Relaxed structures: C18H4F4N4S4

Hydrostatic pressure was applied to C18H4F4N4S4. The atoms and the lattice relaxed at each pressure.

C18H4F4N4S4 (P-1), at 1.5 GPa, relaxed in HSE06+D3 (VASP):
{"group": "P-1", "cell": {"a": 4.193, "b": 6.395, "c": 14.946, "alpha": 98.12, "beta": 91.41, "gamma": 102.35}, "sites": [["C", "2i", 0.0512, 0.4906, 0.6252], ["C", "2i", 0.0664, 0.8888, 0.3607], ["C", "2i", 0.0863, 0.0311, 0.9649], ["C", "2i", 0.0881, 0.2785, 0.598], ["C", "2i", 0.1383, 0.4626, 0.3054], ["C", "2i", 0.2587, 0.8455, 0.2878], ["C", "2i", 0.2918, 0.6303, 0.2596], ["C", "2i", 0.4002, 0.2585, 0.8539], ["C", "2i", 0.4274, 0.04, 0.8247], ["F", "2i", 0.2112, 0.6467, 0.5815], ["F", "2i", 0.2833, 0.2445, 0.5306], ["H", "2i", 0.0367, 0.0508, 0.3835], ["H", "2i", 0.176, 0.301, 0.2846], ["N", "2i", 0.4067, 0.0101, 0.2441], ["N", "2i", 0.4674, 0.5823, 0.1873], ["S", "2i", 0.1863, 0.3005, 0.9497], ["S", "2i", 0.2259, 0.8478, 0.8867]]}

C18H4F4N4S4 (P-1), at 1.5 GPa, relaxed in rVV10 (our DFT code):
{"group": "P-1", "cell": {"a": 4.181, "b": 6.338, "c": 14.758, "alpha": 97.98, "beta": 93.25, "gamma": 101.67}, "sites": [["C", "2i", 0.0569, 0.8948, 0.3614], ["C", "2i", 0.0577, 0.4891, 0.6232], ["C", "2i", 0.086, 0.0305, 0.9646], ["C", "2i", 0.0972, 0.274, 0.5969], ["C", "2i", 0.1332, 0.4612, 0.3076], ["C", "2i", 0.2515, 0.8491, 0.2889], ["C", "2i", 0.2858, 0.6296, 0.2612], ["C", "2i", 0.4046, 0.2595, 0.8527], ["C", "2i", 0.4312, 0.0377, 0.8237], ["F", "2i", 0.2183, 0.647, 0.5786], ["F", "2i", 0.2963, 0.2374, 0.5297], ["H", "2i", 0.0251, 0.0593, 0.3836], ["H", "2i", 0.1743, 0.2975, 0.2877], ["N", "2i", 0.4013, 0.0156, 0.2453], ["N", "2i", 0.4623, 0.5786, 0.1887], ["S", "2i", 0.1894, 0.3058, 0.9497], ["S", "2i", 0.2247, 0.8408, 0.8855]]}

C18H4F4N4S4 (P-1), at 1.5 GPa, relaxed in r2SCAN+D3(BJ) (our DFT code):
{"group": "P-1", "cell": {"a": 4.178, "b": 6.326, "c": 14.697, "alpha": 97.44, "beta": 93.4, "gamma": 102.48}, "sites": [["C", "2i", 0.0561, 0.492, 0.6234], ["C", "2i", 0.065, 0.8914, 0.3604], ["C", "2i", 0.0846, 0.0308, 0.9644], ["C", "2i", 0.0913, 0.2775, 0.5976], ["C", "2i", 0.1335, 0.4594, 0.3079], ["C", "2i", 0.2577, 0.8467, 0.2883], ["C", "2i", 0.2888, 0.6281, 0.2614], ["C", "2i", 0.4005, 0.2601, 0.8519], ["C", "2i", 0.4261, 0.0392, 0.8241], ["F", "2i", 0.2176, 0.6479, 0.5789], ["F", "2i", 0.2865, 0.2429, 0.5312], ["H", "2i", 0.0362, 0.0551, 0.3822], ["H", "2i", 0.1699, 0.2962, 0.2881], ["N", "2i", 0.408, 0.0129, 0.2443], ["N", "2i", 0.4649, 0.5785, 0.1898], ["S", "2i", 0.1836, 0.3037, 0.9474], ["S", "2i", 0.2216, 0.8438, 0.8868]]}

C18H4F4N4S4 (P-1), at 1.5 GPa, relaxed in r2SCAN+rVV10 (our DFT code):
{"group": "P-1", "cell": {"a": 4.163, "b": 6.312, "c": 14.633, "alpha": 97.32, "beta": 93.85, "gamma": 102.45}, "sites": [["C", "2i", 0.0567, 0.4916, 0.6228], ["C", "2i", 0.0653, 0.8926, 0.3608], ["C", "2i", 0.084, 0.0306, 0.9642], ["C", "2i", 0.0919, 0.2766, 0.5972], ["C", "2i", 0.1338, 0.4596, 0.3087], ["C", "2i", 0.2587, 0.8477, 0.2889], ["C", "2i", 0.2897, 0.6286, 0.2621], ["C", "2i", 0.3994, 0.2598, 0.8513], ["C", "2i", 0.4248, 0.0384, 0.8236], ["F", "2i", 0.2195, 0.6478, 0.5783], ["F", "2i", 0.2885, 0.2421, 0.5311], ["H", "2i", 0.0361, 0.0569, 0.3824], ["H", "2i", 0.1707, 0.296, 0.289], ["N", "2i", 0.4094, 0.0142, 0.2447], ["N", "2i", 0.466, 0.5784, 0.1906], ["S", "2i", 0.1828, 0.304, 0.947], ["S", "2i", 0.2199, 0.8427, 0.8866]]}

C18H4F4N4S4 (P-1), at 4.5 GPa, relaxed in HSE06+D3 (VASP):
{"group": "P-1", "cell": {"a": 4.079, "b": 6.149, "c": 14.455, "alpha": 97.22, "beta": 94.66, "gamma": 102.07}, "sites": [["C", "2i", 0.0636, 0.5026, 0.6235], ["C", "2i", 0.0703, 0.8909, 0.3632], ["C", "2i", 0.085, 0.0312, 0.9642], ["C", "2i", 0.0938, 0.2821, 0.5963], ["C", "2i", 0.1286, 0.4478, 0.3079], ["C", "2i", 0.2625, 0.8446, 0.2902], ["C", "2i", 0.2891, 0.621, 0.262], ["C", "2i", 0.4005, 0.2654, 0.8524], ["C", "2i", 0.4226, 0.0381, 0.8234], ["F", "2i", 0.2344, 0.6639, 0.5806], ["F", "2i", 0.2935, 0.2457, 0.5301], ["H", "2i", 0.0458, 0.0592, 0.3864], ["H", "2i", 0.1664, 0.2808, 0.2873], ["N", "2i", 0.414, 0.0148, 0.2461], ["N", "2i", 0.4636, 0.5697, 0.1894], ["S", "2i", 0.1885, 0.3099, 0.9487], ["S", "2i", 0.2191, 0.8396, 0.8862]]}

C18H4F4N4S4 (P-1), at 4.5 GPa, relaxed in r2SCAN+D3(BJ) (our DFT code):
{"group": "P-1", "cell": {"a": 4.063, "b": 6.112, "c": 14.349, "alpha": 96.72, "beta": 95.9, "gamma": 102.31}, "sites": [["C", "2i", 0.0663, 0.5062, 0.6222], ["C", "2i", 0.0718, 0.8908, 0.3637], ["C", "2i", 0.0832, 0.031, 0.9637], ["C", "2i", 0.0941, 0.284, 0.5956], ["C", "2i", 0.1263, 0.4437, 0.3096], ["C", "2i", 0.2638, 0.8442, 0.2912], ["C", "2i", 0.2883, 0.618, 0.2636], ["C", "2i", 0.3984, 0.2674, 0.8505], ["C", "2i", 0.42, 0.0386, 0.8225], ["F", "2i", 0.2394, 0.6677, 0.5792], ["F", "2i", 0.2944, 0.2484, 0.5302], ["H", "2i", 0.0475, 0.0598, 0.3863], ["H", "2i", 0.1623, 0.2758, 0.2895], ["N", "2i", 0.4173, 0.0157, 0.2469], ["N", "2i", 0.4638, 0.5657, 0.1915], ["S", "2i", 0.1838, 0.3122, 0.9468], ["S", "2i", 0.2152, 0.8371, 0.886]]}

C18H4F4N4S4 (P-1), at 4.5 GPa, relaxed in r2SCAN+rVV10 (our DFT code):
{"group": "P-1", "cell": {"a": 4.06, "b": 6.107, "c": 14.283, "alpha": 96.64, "beta": 96.22, "gamma": 102.27}, "sites": [["C", "2i", 0.0666, 0.5064, 0.6219], ["C", "2i", 0.0709, 0.8907, 0.3639], ["C", "2i", 0.0828, 0.0309, 0.9636], ["C", "2i", 0.0953, 0.2842, 0.5955], ["C", "2i", 0.1266, 0.4435, 0.3101], ["C", "2i", 0.2635, 0.8442, 0.2913], ["C", "2i", 0.2886, 0.618, 0.2639], ["C", "2i", 0.3981, 0.2673, 0.8502], ["C", "2i", 0.4202, 0.0385, 0.8223], ["F", "2i", 0.2405, 0.6681, 0.5789], ["F", "2i", 0.2963, 0.2486, 0.5302], ["H", "2i", 0.0458, 0.06, 0.3863], ["H", "2i", 0.1635, 0.2755, 0.29], ["N", "2i", 0.4168, 0.016, 0.247], ["N", "2i", 0.4641, 0.5654, 0.1918], ["S", "2i", 0.1832, 0.3123, 0.9465], ["S", "2i", 0.2149, 0.8367, 0.8858]]}
